Relaxed structures: Sc2InN3

Films of Sc2InN3 were cut with (001) or (100) faces. Each has the bulk's composition, and bare surfaces. Indices refer to the conventional cell of the ordered crystal (P4/nmm). On the cubic axes of the simpler crystal in which Sc and In aren't told apart, (001) is of the type {100} and (100) is of the type {110}. The in-plane lattice was held at the bulk's, and all atoms relaxed.

Sc2InN3 (P4/nmm), relaxed in HSE06 (VASP):
{"group": "P4/nmm", "origin": 2, "cell": {"a": 3.214, "c": 13.669}, "sites": [["In", "2c", 0.25, 0.25, 0.0858], ["N", "2c", 0.25, 0.25, 0.2569], ["N", "2c", 0.25, 0.25, 0.5821], ["N", "2c", 0.25, 0.25, 0.9139], ["Sc", "2c", 0.25, 0.25, 0.4183], ["Sc", "2c", 0.25, 0.25, 0.7458]]}

The (001) surface of Sc2InN3 (P4/nmm), 13.6 Å film, relaxed in HSE06 (VASP):
12
Lattice="3.2136 0 0 0 3.2136 0 0 0 24.2898" pbc="T T F"
N 1.607 0 6.488
In 0 1.607 6.488
Sc 1.607 0 8.778
N 0 1.607 8.811
N 1.607 0 11.025
Sc 0 1.607 11.029
Sc 1.607 0 13.261
N 0 1.607 13.265
N 1.607 0 15.479
Sc 0 1.607 15.512
In 1.607 0 17.802
N 0 1.607 17.802

The (001) surface of Sc2InN3 (P4/nmm), 13.6 Å film, relaxed in PBEsol (VASP):
12
Lattice="3.2037 0 0 0 3.2037 0 0 0 24.2898" pbc="T T F"
N 1.602 0 6.514
In 0 1.602 6.499
Sc 1.602 0 8.799
N 0 1.602 8.835
N 1.602 0 11.031
Sc 0 1.602 11.035
Sc 1.602 0 13.255
N 0 1.602 13.259
N 1.602 0 15.455
Sc 0 1.602 15.491
In 1.602 0 17.791
N 0 1.602 17.776

The (001) surface of Sc2InN3 (P4/nmm), 13.6 Å film, relaxed in r2SCAN (VASP):
12
Lattice="3.2243 0 0 0 3.2243 0 0 0 24.2898" pbc="T T F"
N 1.612 0 6.475
In 0 1.612 6.46
Sc 1.612 0 8.77
N 0 1.612 8.802
N 1.612 0 11.022
Sc 0 1.612 11.025
Sc 1.612 0 13.265
N 0 1.612 13.268
N 1.612 0 15.488
Sc 0 1.612 15.52
In 1.612 0 17.83
N 0 1.612 17.815

The (100) surface of Sc2InN3 (P4/nmm), 9.6 Å film, relaxed in HSE06 (VASP):
36
Lattice="3.2136 0 0 0 13.6698 0 0 0 21.0086" pbc="T T F"
N 1.607 1.094 6.451
In 1.607 12.493 6.515
Sc 1.607 3.529 6.649
N 1.607 10.137 6.599
N 1.607 5.665 6.651
Sc 1.607 7.971 6.66
In 0 1.127 7.926
N 0 3.494 7.989
Sc 0 5.717 8.033
N 0 7.961 7.995
Sc 0 10.264 7.979
N 0 12.466 8.081
N 1.607 1.178 9.686
In 1.607 12.52 9.74
Sc 1.607 3.424 9.785
N 1.607 5.707 9.776
Sc 1.607 7.974 9.78
N 1.607 10.162 9.776
N 0 3.508 11.233
Sc 0 5.696 11.229
N 0 7.963 11.233
Sc 0 10.246 11.224
In 0 1.149 11.269
N 0 12.492 11.323
N 1.607 1.204 12.927
Sc 1.607 3.406 13.029
N 1.607 5.709 13.014
Sc 1.607 7.952 12.976
N 1.607 10.175 13.02
In 1.607 12.543 13.083
Sc 0 5.699 14.348
N 0 3.532 14.409
N 0 8.005 14.358
Sc 0 10.141 14.359
In 0 1.177 14.494
N 0 12.576 14.558

The (100) surface of Sc2InN3 (P4/nmm), 9.6 Å film, relaxed in PBEsol (VASP):
36
Lattice="3.2037 0 0 0 13.6449 0 0 0 21.0086" pbc="T T F"
N 1.602 1.139 6.446
In 1.602 12.466 6.485
N 1.602 10.069 6.615
Sc 1.602 3.526 6.677
N 1.602 5.648 6.685
Sc 1.602 7.937 6.674
In 0 1.135 7.943
N 0 3.504 8.028
N 0 7.936 8.019
Sc 0 10.23 7.982
Sc 0 5.707 8.067
N 0 12.444 8.071
N 1.602 1.174 9.684
In 1.602 12.488 9.729
Sc 1.602 3.436 9.795
N 1.602 5.695 9.786
Sc 1.602 7.953 9.77
N 1.602 10.131 9.767
N 0 3.514 11.242
Sc 0 5.692 11.239
N 0 7.95 11.223
Sc 0 10.209 11.213
In 0 1.157 11.28
N 0 12.471 11.325
N 1.602 1.2 12.937
Sc 1.602 7.938 12.942
Sc 1.602 3.415 13.027
N 1.602 5.709 12.99
N 1.602 10.141 12.981
In 1.602 12.51 13.065
Sc 0 5.708 14.334
N 0 7.997 14.324
Sc 0 10.119 14.332
N 0 3.576 14.394
In 0 1.179 14.524
N 0 12.505 14.563
